Relaxed structures: Ag

Superlattices of Ag and Au were built with (0001) interfaces. Each has n planes of Ag and then n of Au, and n was varied. Each stands free: its atoms and lattice relaxed, so the two kinds of layer share one in-plane lattice. The two pure crystals are given unstrained, in the same structure.

AgAu (P3m1), 2 + 2 superlattice, relaxed in PBEsol (VASP):
{"group": "P3m1", "cell": {"a": 2.863, "c": 9.466}, "sites": [["Ag", "1a", 0, 0, 0.5022], ["Ag", "1b", "1/3", "2/3", 0.7479], ["Au", "1a", 0, 0, 0.9969], ["Au", "1c", "2/3", "1/3", 0.2529]]}

AgAu (P3m1), 4 + 4 superlattice, relaxed in PBEsol (VASP):
{"group": "P3m1", "cell": {"a": 2.87, "c": 18.854}, "sites": [["Ag", "1a", 0, 0, 0.502], ["Ag", "1a", 0, 0, 0.7495], ["Ag", "1b", "1/3", "2/3", 0.873], ["Ag", "1c", "2/3", "1/3", 0.6255], ["Au", "1a", 0, 0, 0.2506], ["Au", "1a", 0, 0, 0.9975], ["Au", "1b", "1/3", "2/3", 0.3775], ["Au", "1c", "2/3", "1/3", 0.1244]]}
